Relaxed structures: Hg2NBr

In Hg2NBr, one Br atom in 8 (6-fold site) was replaced by Se or Te. All runs used one cell of 32 atoms, in which the atoms and the lattice relaxed.

Hg2NBr (P63/mmc), relaxed in r2SCAN (our DFT code):
{"group": "P6_3/mmc", "cell": {"a": 6.671, "c": 11.304}, "sites": [["Br", "2a", 0, 0, 0], ["Br", "2d", "1/3", "2/3", 0.75], ["Hg", "2c", "1/3", "2/3", 0.25], ["Hg", "6g", 0, 0.5, 0], ["N", "4f", "1/3", "2/3", 0.0691]]}

Hg2NBr (P63/mmc), relaxed in r2SCAN+rVV10 (our DFT code):
{"group": "P6_3/mmc", "cell": {"a": 6.634, "c": 11.256}, "sites": [["Br", "2a", 0, 0, 0], ["Br", "2c", "1/3", "2/3", 0.25], ["Hg", "2d", "1/3", "2/3", 0.75], ["Hg", "6g", 0, 0.5, 0], ["N", "4f", "1/3", "2/3", 0.5692]]}

Hg2NBr (P63/mmc), relaxed in MS-PBEl (VASP):
{"group": "P6_3/mmc", "cell": {"a": 6.75, "c": 11.412}, "sites": [["Br", "2a", 0, 0, 0], ["Br", "2d", "1/3", "2/3", 0.75], ["Hg", "2c", "1/3", "2/3", 0.25], ["Hg", "6g", 0, 0.5, 0], ["N", "4f", "1/3", "2/3", 0.0687]]}

Se substituting for Br (6-fold site) in Hg2NBr (P63/mmc), 1 in 8, spin-polarized, relaxed in r2SCAN (our DFT code):
{"group": "P-3m1", "cell": {"a": 6.683, "c": 22.608}, "sites": [["Br", "1b", 0, 0, 0.5], ["Br", "2c", 0, 0, 0.2478], ["Br", "2d", "1/3", "2/3", 0.3753], ["Br", "2d", "1/3", "2/3", 0.8745], ["Hg", "2d", "1/3", "2/3", 0.1254], ["Hg", "2d", "1/3", "2/3", 0.6248], ["Hg", "3e", 0, 0.5, 0], ["Hg", "3f", 0, 0.5, 0.5], ["Hg", "6i", 0, 0.5, 0.2503], ["N", "2d", "1/3", "2/3", 0.0352], ["N", "2d", "1/3", "2/3", 0.2161], ["N", "2d", "1/3", "2/3", 0.5344], ["N", "2d", "1/3", "2/3", 0.7153], ["Se", "1a", 0, 0, 0]]}

Se substituting for Br (6-fold site) in Hg2NBr (P63/mmc), 1 in 8, spin-polarized, relaxed in PBEsol (our DFT code) (doubtful: the k-mesh, or the interpolation on it, may be too coarse):
{"group": "P-3m1", "cell": {"a": 6.597, "c": 22.569}, "sites": [["Br", "1b", 0, 0, 0.5], ["Br", "2c", 0, 0, 0.2497], ["Br", "2d", "1/3", "2/3", 0.3752], ["Br", "2d", "1/3", "2/3", 0.8748], ["Hg", "2d", "1/3", "2/3", 0.1254], ["Hg", "2d", "1/3", "2/3", 0.6249], ["Hg", "3e", 0, 0.5, 0], ["Hg", "3f", 0, 0.5, 0.5], ["Hg", "6i", 0, 0.5, 0.7498], ["N", "2d", "1/3", "2/3", 0.0355], ["N", "2d", "1/3", "2/3", 0.2153], ["N", "2d", "1/3", "2/3", 0.535], ["N", "2d", "1/3", "2/3", 0.7148], ["Se", "1a", 0, 0, 0]]}

Se substituting for Br (6-fold site) in Hg2NBr (P63/mmc), 1 in 8, spin-polarized, relaxed in r2SCAN+rVV10 (our DFT code):
{"group": "P-3m1", "cell": {"a": 6.645, "c": 22.51}, "sites": [["Br", "1b", 0, 0, 0.5], ["Br", "2c", 0, 0, 0.246], ["Br", "2d", "1/3", "2/3", 0.3753], ["Br", "2d", "1/3", "2/3", 0.8745], ["Hg", "2d", "1/3", "2/3", 0.1254], ["Hg", "2d", "1/3", "2/3", 0.6249], ["Hg", "3e", 0, 0.5, 0], ["Hg", "3f", 0, 0.5, 0.5], ["Hg", "6i", 0, 0.5, 0.7498], ["N", "2d", "1/3", "2/3", 0.0352], ["N", "2d", "1/3", "2/3", 0.216], ["N", "2d", "1/3", "2/3", 0.5345], ["N", "2d", "1/3", "2/3", 0.7153], ["Se", "1a", 0, 0, 0]]}

Se substituting for Br (6-fold site) in Hg2NBr (P63/mmc), 1 in 8, spin-polarized, relaxed in MS-PBEl (VASP) (doubtful: the k-mesh, or the interpolation on it, may be too coarse):
{"group": "P-3m1", "cell": {"a": 6.724, "c": 22.926}, "sites": [["Br", "1b", 0, 0, 0.5], ["Br", "2c", 0, 0, 0.2516], ["Br", "2d", "1/3", "2/3", 0.3751], ["Br", "2d", "1/3", "2/3", 0.875], ["Hg", "2d", "1/3", "2/3", 0.1255], ["Hg", "2d", "1/3", "2/3", 0.6248], ["Hg", "3e", 0, 0.5, 0], ["Hg", "3f", 0, 0.5, 0.5], ["Hg", "6i", 0, 0.5, 0.2504], ["N", "2d", "1/3", "2/3", 0.0352], ["N", "2d", "1/3", "2/3", 0.2157], ["N", "2d", "1/3", "2/3", 0.5347], ["N", "2d", "1/3", "2/3", 0.715], ["Se", "1a", 0, 0, 0]]}

Se substituting for Br (6-fold site) in Hg2NBr (P63/mmc), 1 in 8, spin-polarized, relaxed in HSE06 (our DFT code):
{"group": "P-3m1", "cell": {"a": 6.684, "c": 22.588}, "sites": [["Br", "1b", 0, 0, 0.5], ["Br", "2c", 0, 0, 0.2471], ["Br", "2d", "1/3", "2/3", 0.3753], ["Br", "2d", "1/3", "2/3", 0.8745], ["Hg", "2d", "1/3", "2/3", 0.1253], ["Hg", "2d", "1/3", "2/3", 0.6249], ["Hg", "3e", 0, 0.5, 0], ["Hg", "3f", 0, 0.5, 0.5], ["Hg", "6i", 0, 0.5, 0.7498], ["N", "2d", "1/3", "2/3", 0.0351], ["N", "2d", "1/3", "2/3", 0.216], ["N", "2d", "1/3", "2/3", 0.5344], ["N", "2d", "1/3", "2/3", 0.7154], ["Se", "1a", 0, 0, 0]]}

Te substituting for Br (6-fold site) in Hg2NBr (P63/mmc), 1 in 8, spin-polarized, relaxed in r2SCAN (our DFT code) (doubtful: the k-mesh, or the interpolation on it, may be too coarse):
{"group": "P-3m1", "cell": {"a": 6.677, "c": 22.635}, "sites": [["Br", "1b", 0, 0, 0.5], ["Br", "2c", 0, 0, 0.2509], ["Br", "2d", "1/3", "2/3", 0.3753], ["Br", "2d", "1/3", "2/3", 0.8749], ["Hg", "2d", "1/3", "2/3", 0.1258], ["Hg", "2d", "1/3", "2/3", 0.6248], ["Hg", "3e", 0, 0.5, 0], ["Hg", "3f", 0, 0.5, 0.5], ["Hg", "6i", 0, 0.5, 0.2505], ["N", "2d", "1/3", "2/3", 0.0355], ["N", "2d", "1/3", "2/3", 0.2162], ["N", "2d", "1/3", "2/3", 0.5344], ["N", "2d", "1/3", "2/3", 0.7151], ["Te", "1a", 0, 0, 0]]}

Te substituting for Br (6-fold site) in Hg2NBr (P63/mmc), 1 in 8, spin-polarized, relaxed in PBEsol (our DFT code) (doubtful: the k-mesh, or the interpolation on it, may be too coarse):
{"group": "P-3m1", "cell": {"a": 6.612, "c": 22.539}, "sites": [["Br", "1b", 0, 0, 0.5], ["Br", "2c", 0, 0, 0.2502], ["Br", "2d", "1/3", "2/3", 0.3753], ["Br", "2d", "1/3", "2/3", 0.8747], ["Hg", "2d", "1/3", "2/3", 0.1258], ["Hg", "2d", "1/3", "2/3", 0.6248], ["Hg", "3e", 0, 0.5, 0], ["Hg", "3f", 0, 0.5, 0.5], ["Hg", "6i", 0, 0.5, 0.2505], ["N", "2d", "1/3", "2/3", 0.0358], ["N", "2d", "1/3", "2/3", 0.2158], ["N", "2d", "1/3", "2/3", 0.5347], ["N", "2d", "1/3", "2/3", 0.7148], ["Te", "1a", 0, 0, 0]]}

Te substituting for Br (6-fold site) in Hg2NBr (P63/mmc), 1 in 8, spin-polarized, relaxed in r2SCAN+rVV10 (our DFT code) (doubtful: the k-mesh, or the interpolation on it, may be too coarse):
{"group": "P-3m1", "cell": {"a": 6.637, "c": 22.541}, "sites": [["Br", "1b", 0, 0, 0.5], ["Br", "2c", 0, 0, 0.2515], ["Br", "2d", "1/3", "2/3", 0.3752], ["Br", "2d", "1/3", "2/3", 0.875], ["Hg", "2d", "1/3", "2/3", 0.1258], ["Hg", "2d", "1/3", "2/3", 0.6248], ["Hg", "3e", 0, 0.5, 0], ["Hg", "3f", 0, 0.5, 0.5], ["Hg", "6i", 0, 0.5, 0.2505], ["N", "2d", "1/3", "2/3", 0.0355], ["N", "2d", "1/3", "2/3", 0.2161], ["N", "2d", "1/3", "2/3", 0.5345], ["N", "2d", "1/3", "2/3", 0.7151], ["Te", "1a", 0, 0, 0]]}

Te substituting for Br (6-fold site) in Hg2NBr (P63/mmc), 1 in 8, spin-polarized, relaxed in MS-PBEl (VASP) (doubtful: the k-mesh, or the interpolation on it, may be too coarse):
{"group": "P-3m1", "cell": {"a": 6.745, "c": 22.898}, "sites": [["Br", "1b", 0, 0, 0.5], ["Br", "2c", 0, 0, 0.2513], ["Br", "2d", "1/3", "2/3", 0.3754], ["Br", "2d", "1/3", "2/3", 0.8749], ["Hg", "2d", "1/3", "2/3", 0.126], ["Hg", "2d", "1/3", "2/3", 0.6247], ["Hg", "3e", 0, 0.5, 0], ["Hg", "3f", 0, 0.5, 0.5], ["Hg", "6i", 0.0001, 0.5, 0.2508], ["N", "2d", "1/3", "2/3", 0.0357], ["N", "2d", "1/3", "2/3", 0.2164], ["N", "2d", "1/3", "2/3", 0.5343], ["N", "2d", "1/3", "2/3", 0.715], ["Te", "1a", 0, 0, 0]]}
